Monoclinic Pb2Ge2C from first principles

This crystal was built from Sn2Ge2C (Cm; itself made from Ge by substitution) by replacing Sn by Pb.

Method
We optimised the atoms and lattice with plane-wave PBE in our DFT code, keeping the symmetry. For comparison we relaxed it with the machine-learned potential PET-OMAD-S.

Computing times, on virtual CPUs of a shared Intel Xeon (Granite Rapids) server
Method | k-points | One run
PBE (our DFT code) | 8×8×8 | 3.5 min on 4 CPUs
r2SCAN (our DFT code) | 8×8×8 | 2 min on 6 CPUs
PET-OMAD-S | n/a | under 1 s on 1 CPU
One run is the wall time to compute the 10-atom cell from scratch, at fixed geometry with those k-points, plus any analysis of its bands, orbitals and charges, which differs between methods.

An atom moved by 1.3 Å as the cell relaxed, so its bonds may not be those that it was built with. The cell's proportions changed by 45% as it relaxed. A machine-learned potential finds that this structure, once disturbed, distorts and gains at least 9 meV per atom. The density of states is a broadened average over interpolated bands, and can be 20% or more from the value at the Fermi level itself. The formation energy's elemental references include diamond-cubic C.

Structure
Monoclinic, Cm (No. 8), with a = 12.213 Å, b = 3.501 Å, c = 11.915 Å, β = 109.5°
C 2a (0.4143, 0, 0.8966), 2a (0.1521, 0, 0.0280)
Ge 2a (0.9817, 0, 0.9860), 2a (0.4514, 0, 0.7490), 2a (0.5861, 0, 0.3088), 2a (0.9560, 0, 0.1876)
Pb 2a (0.8958, 0, 0.5237), 2a (0.7219, 0, 0.1552), 2a (0.1969, 0, 0.8516), 2a (0.6439, 0, 0.5635)

Properties
Property | PBE | PET-OMAD-S
Formation energy (eV/atom) | 0.575 | 0.594
Volume per atom (Å³) | 24.01 | 23.09
Bulk modulus (GPa) | n/a | 31
Density of states at E_F (states/eV per atom) | 0.25 | n/a

It has no band gap in PBE, and the states at the Fermi level are mainly Pb p and Ge p. With 11×11×11 k-points in place of 8×8×8, PBE gives a density of states at E_F of 0.31 states/eV per atom. Local-orbital vdW-DF-C09 in the program SIESTA has no result, as it relaxes the crystal to another structure.

Stability
At 0 K, PET-OMAD-S finds a vibration that is very soft or unstable. In PBE it is unstable against its elements.